Monoclinic MgGa2Se3Te from first principles

This crystal was derived from MgGa2Se3Te (P1) by rearranging the Se and Te atoms into a pattern of space group C2.

Method
HSE06: hybrid DFT (VASP), gave the structure
r2SCAN: meta-GGA DFT (VASP), relaxed for itself

Computing times, on virtual CPUs of a shared Intel Xeon server
Method | k-points | One run
HSE06 (VASP) | 3×3×2 | not given
r2SCAN (VASP) | 4×4×3 | not given
GLLB-SC (GPAW) | 4×4×3 | 2.4 min on 2 CPUs
mTASK (VASP) | 4×4×3 | not given
SCAN0 (VASP) | 2×2×2 | not given
One run is the wall time to compute the 14-atom cell from scratch, at fixed geometry with those k-points, plus any analysis of its bands, orbitals and charges, which differs between methods. Semilocal runs correct the energies, forces and stresses of HSE06 (VASP) for a coarse k-mesh, and a single run's time leaves them out.

Spin-orbit coupling is left out of the properties listed below, though the crystal holds Te. The HSE06 k-mesh is coarse, which can put its gap about 0.05 eV off.

Properties
Property | Method and value
Band gap (eV) | HSE06 gives 2.32, r2SCAN gives 1.90
Formation energy (eV/atom) | HSE06 gives −0.828, r2SCAN gives −0.833
Volume per atom (Å³) | HSE06 gives 27.39, r2SCAN gives 27.29

In HSE06 the gap is direct in this ordered cell; the valence edge is mainly Te p and Se p; the conduction edge is mainly Ga s, Se s and Se p. SCAN0 typically makes a semiconductor's gap 0.7 eV too wide. The hybrid SCAN0 in the program VASP disagrees on the band gap, giving 3.19 eV. mTASK in the program VASP disagrees on the band gap, giving 3.01 eV.

Stability
At 0 K, the machine-learned potential PET-OMat-S finds no imaginary vibration in a supercell of 56 atoms. In HSE06 another ordering, of space group P1, lies 8 meV/atom lower.

Structure
The crystal is monoclinic (C2). Its primitive cell in POSCAR format:
MgGa2Se3Te
1.0
3.0136 -2.8133 5.5346
-2.9889 2.8255 5.5418
-5.8551 -6.0347 0.0197
Mg Ga Se Te
2 4 6 2
Direct
0.0024 0.0007 0.9995
0.4901 0.4884 0.4995
0.0061 0.5043 0.7473
0.506 0.0044 0.2517
0.4968 0.4951 0.9995
0.0065 0.0047 0.4995
0.1302 0.6044 0.996
0.6372 0.1024 0.4981
0.1305 0.1357 0.737
0.1374 0.1288 0.262
0.6061 0.1285 0.003
0.1041 0.6355 0.5009
0.6662 0.6153 0.2417
0.617 0.6645 0.7573